Crystal record: InGaSe2 (P21/m)

This crystal was built from InGaS2 (P21/m) by replacing S by Se.

The geometry is from r2SCAN (our DFT code, 500 eV cutoff) under symmetry constraints. Values from the hybrid HSE06 (VASP) and PBEsol (our DFT code) follow a separate relaxation.

Computing times, on virtual CPUs of a shared AMD EPYC server
Method | k-points | One run
r2SCAN (our DFT code) | 4×7×3 | 74 s on 1 CPU
PBEsol (our DFT code) | 4×7×3 | 37 s on 1 CPU
r2SCAN+SOC (our DFT code) | 4×7×3 | 86 s on 2 CPUs
HISS (our DFT code) | 3×4×2 | 1.7 min on 1 CPU
HSE06 (VASP) | 3×4×2 | not given
One run is the wall time to compute the 8-atom cell from scratch, at fixed geometry with those k-points, plus any analysis of its bands, orbitals and charges, which differs between methods. Semilocal runs correct the energies, forces and stresses of HISS (our DFT code) and HSE06 (VASP) for a coarse k-mesh, and a single run's time leaves them out.

The HSE06 k-mesh is coarse, which can put its gap about 0.05 eV off.

The crystal is monoclinic (P21/m). Its primitive cell in JSON:
{"lattice_angstrom": [[-2.0753, 6.6927, 0.0], [0.0, 0.0, 3.8644], [9.6491, 0.072, 0.0]], "species": ["Se", "Se", "Se", "Se", "Ga", "Ga", "In", "In"], "fractional": [[0.6708, 0.75, 0.1445], [0.3292, 0.25, 0.8555], [0.839, 0.75, 0.5905], [0.161, 0.25, 0.4095], [0.9302, 0.75, 0.3584], [0.0698, 0.25, 0.6416], [0.2078, 0.75, 0.0333], [0.7922, 0.25, 0.9667]]}

Property | Method and value
Band gap (eV) | r2SCAN gives 0.73, HSE06 gives 1.12, PBEsol gives 0.12
Formation energy (eV/atom) | r2SCAN gives −0.533, HSE06 gives −0.530, PBEsol gives −0.396
Volume per atom (Å³) | r2SCAN gives 31.27, HSE06 gives 32.14, PBEsol gives 29.30
Harmonic-mean electron mass (m_e) | r2SCAN gives 0.374

In r2SCAN the gap is indirect; the valence edge is mainly Se p and In s. HLE16 in the program VASP disagrees on the harmonic-mean electron mass, giving 0.637 m_e.

A sample of this composition has been made, with a cell that fits I4/mcm (quoted by Mobarak et al., 1997).

At 0 K, r2SCAN finds no imaginary vibration at the zone centre, though PBEsol finds almost no stiffness against one strain.